Monoclinic K2SnSeTe from first principles

The starting structure is a calculated one from the Alexandria database (agm005001614).

Method
Our DFT code relaxed the cell in r2SCAN, with our DFT code's soft PAW datasets, plane waves to 500 eV, Gaussian smearing of 0.02 eV. A copy was also relaxed with PBEsol (our DFT code) and the machine-learned potential PET-OMat-S.

Computing times, on virtual CPUs of a shared AMD EPYC server
Method | k-points | One run
r2SCAN (our DFT code) | 3×6×3 | 1.9 min on 1 CPU
r2SCAN (VASP) | 3×6×3 | not given
PBEsol (our DFT code) | 3×6×3 | 74 s on 1 CPU
r2SCAN+rVV10 (our DFT code) | 3×6×3 | 39 s on 2 CPUs
DD-r2SCANH (our DFT code) | 2×3×2 | 1.7 min on 2 CPUs
HSE06 (our DFT code) | 2×3×2 | 1.7 min on 1 CPU
HSE06 (VASP) | 2×3×2 | not given
PET-OMat-S | n/a | under 1 s on 1 CPU
One run is the wall time to compute the 10-atom cell from scratch, at fixed geometry with those k-points, plus any analysis of its bands, orbitals and charges, which differs between methods. One run of DD-r2SCANH (our DFT code) leaves out the run for its permittivity. Semilocal runs correct the energies, forces and stresses of HSE06 (our DFT code) and HSE06 (VASP) for a coarse k-mesh, and a single run's time leaves them out.

Structure
Monoclinic, P21/m (No. 11), with a = 9.202 Å, b = 4.480 Å, c = 9.788 Å, β = 102.4°
K 2e (0.136, 3/4, 0.392), 2e (0.702, 1/4, 0.105)
Se 2e (0.222, 1/4, 0.649)
Sn 2e (0.496, 1/4, 0.624)
Te 2e (0.349, 1/4, 0.188)

Properties
Property | Method and value
Formation energy (eV/atom) | r2SCAN gives −0.978, PBEsol gives −0.820, PET-OMat-S gives −0.854
Bulk modulus (GPa) | PBEsol gives 15, PET-OMat-S gives 12
Shear modulus (GPa) | PBEsol gives 7, PET-OMat-S gives 5

Stability
At 0 K, PBEsol finds no imaginary vibration at the zone centre.